Relaxed structures: RuGe

In RuGe, every Ru atom was replaced by Mo, W or Pt. Each began in the structure of RuGe, and the atoms and the lattice relaxed within its symmetry.

WGe (P213), held on the lattice of RuGe, relaxed in PBEsol (VASP):
{"group": "P2_13", "cell": {"a": 4.831}, "sites": [["Ge", "4a", 0.0975, 0.0975, 0.0975], ["W", "4a", 0.1107, 0.6107, 0.8893]]}
